Relaxed structures: FeCo6P4

One point defect at a time was put into FeCo6P4: P vacancy (9-fold site); P vacancy (6-fold site); Co vacancy (4-fold site). The perfect cell has 33 atoms. Its lattice was held, and the atoms relaxed.

FeCo6P4 (P-6m2), spin-polarized, not the ground state, relaxed in PBEsol:
{"group": "P-6m2", "cell": {"a": 6.456, "c": 3.256}, "sites": [["Co", "3j", 0.5356, 0.0713, 0], ["Co", "3k", 0.196, 0.3919, 0.5], ["Fe", "1a", 0, 0, 0], ["P", "1c", "1/3", "2/3", 0], ["P", "3k", 0.3662, 0.1831, 0.5]]}

A neutral P vacancy (9-fold site) in FeCo6P4 (P-6m2), 33-atom cell, spin-polarized, not the ground state, relaxed in PBEsol:
{"group": "R32", "cell": {"a": 11.182, "c": 9.769}, "sites": [["Co", "9d", 0, 0.2137, 0], ["Co", "9e", 0, 0.8662, 0.5], ["Co", "18f", 0.0007, 0.8631, 0.8569], ["Co", "18f", 0.0083, 0.2008, 0.3258], ["Fe", "9d", 0, 0.6559, 0], ["P", "6c", 0, 0, 0.3188], ["P", "9e", 0, 0.4814, 0.5], ["P", "18f", 0.0034, 0.4852, 0.1722]]}

A neutral P vacancy (6-fold site) in FeCo6P4 (P-6m2), 33-atom cell, spin-polarized, not the ground state, relaxed in PBEsol:
32
Lattice="3.2278 -5.5908 -3.2565 -6.4557 0 -3.2565 3.2278 5.5908 -3.2565" pbc="T T T"
Co -1.222 -2.988 -6.533
P -3.203 -1.861 -6.472
Fe 0.139 -0.08 -6.513
Co -3.199 0.38 -6.497
Co 3.232 0.364 -6.48
Co -1.928 2.58 -6.529
Co 1.977 2.552 -6.492
P -1.294 -4.552 -4.903
Co -3.156 -3.444 -4.903
Co 3.236 -3.363 -4.861
P 0.067 -2.194 -4.866
Co 1.927 -1.151 -4.854
Co -4.584 -1.08 -4.885
Co -1.823 -1.135 -4.867
Co 4.589 -1.112 -4.885
P -4.662 1.044 -4.882
P -1.745 1.005 -4.878
P 1.796 0.984 -4.863
P 4.713 1.008 -4.891
Co 0.03 2.172 -4.885
P -3.182 3.543 -4.907
P 3.221 3.515 -4.887
Co -1.268 4.498 -4.915
Co 1.303 4.47 -4.908
Fe 2.695 -5.305 -3.604
P -3.218 -1.886 -3.297
Co -3.187 0.385 -3.296
Co -1.928 2.61 -3.289
Co 1.969 2.59 -3.256
P 0.008 3.722 -3.256
Co 1.301 -3.023 -3.217
Fe -0.514 0.319 -2.909

A neutral Co vacancy (4-fold site) in FeCo6P4 (P-6m2), 33-atom cell, spin-polarized, not the ground state, relaxed in PBEsol:
32
Lattice="3.2278 -5.5908 -3.2565 -6.4557 0 -3.2565 3.2278 5.5908 -3.2565" pbc="T T T"
Co -1.273 -2.965 -6.519
Co 1.253 -2.998 -6.503
P 3.222 -1.86 -6.513
P -3.251 -1.831 -6.479
Fe -0.066 0.038 -6.513
Co 3.222 0.414 -6.523
Co -1.97 2.638 -6.549
Co 1.932 2.585 -6.507
P -1.473 -4.562 -4.891
P 1.468 -4.574 -4.885
Co -3.243 -3.376 -4.914
Co 3.203 -3.365 -4.859
P -0.013 -2.034 -4.879
Co -1.925 -1.094 -4.856
Co 1.894 -1.082 -4.887
Co 4.544 -1.073 -4.891
P -4.707 0.99 -4.891
P -1.801 1.022 -4.867
P 1.759 1.033 -4.873
P 4.67 1.049 -4.902
Co -0.026 2.192 -4.879
P -3.243 3.551 -4.896
P 3.244 3.581 -4.878
Co -1.343 4.492 -4.882
Co 1.288 4.499 -4.91
Fe -6.126 -0.187 -3.558
P -3.267 -1.86 -3.29
Co -3.325 0.385 -3.282
Co 1.94 2.607 -3.256
Co 1.232 -2.904 -3.231
Co 3.186 0.387 -3.22
Fe 0.327 -0.192 -2.955
